Computed properties of Cd7S5Se2 (R3m)

The starting structure is that of CdS (F-43m), with 2/7 of the S replaced by Se in one ordered arrangement.

The geometry is from PBEsol (VASP, 450 eV cutoff) under symmetry constraints. Values from the machine-learned potential PET-MAD-S 1.6+D3(BJ) follow a separate relaxation.

Computing times, on virtual CPUs of a shared server
Method | k-points | One run
PBEsol (VASP) | 7×7×7 | 3.2 min on 8 CPUs
PET-MAD-S 1.6+D3(BJ) | n/a | under 1 s on 1 CPU
One run is the wall time to compute the 14-atom cell from scratch, at fixed geometry with those k-points, plus any analysis of its bands, orbitals and charges, which differs between methods.

The formation energy's elemental references include the S8 molecule.

data_Cd7S5Se2
_symmetry_space_group_name_H-M 'R3m'
_symmetry_Int_Tables_number 160
_cell_length_a 4.174
_cell_length_b 4.174
_cell_length_c 71.663
_cell_angle_alpha 90
_cell_angle_beta 90
_cell_angle_gamma 120
loop_
_atom_site_label
_atom_site_fract_x
_atom_site_fract_y
_atom_site_fract_z
S1 0 0 0.0336
S2 0 0 0.1809
S3 0 0 0.8941
S4 0 0 0.6073
S5 0 0 0.3204
Se1 0 0 0.7482
Se2 0 0 0.4653
Cd1 0 0 0.9983
Cd2 0 0 0.7115
Cd3 0 0 0.4287
Cd4 0 0 0.1457
Cd5 0 0 0.8588
Cd6 0 0 0.572
Cd7 0 0 0.2852

Property | PBEsol | PET-MAD-S 1.6+D3(BJ)
Band gap (eV) | 0.54 | n/a
Formation energy (eV/atom) | −0.596 | −0.816
Volume per atom (Å³) | 25.75 | 25.89
Bulk modulus (GPa) | n/a | 59
Harmonic-mean electron mass (m_e) | 0.086 | n/a
Harmonic-mean hole mass (m_e) | 0.28 | n/a

In PBEsol the gap is direct; the valence edge is mainly Se p; the conduction edge is mainly Cd s and S s.

At 0 K, PET-MAD-S 1.6+D3(BJ) finds no imaginary vibration in a supercell of 56 atoms.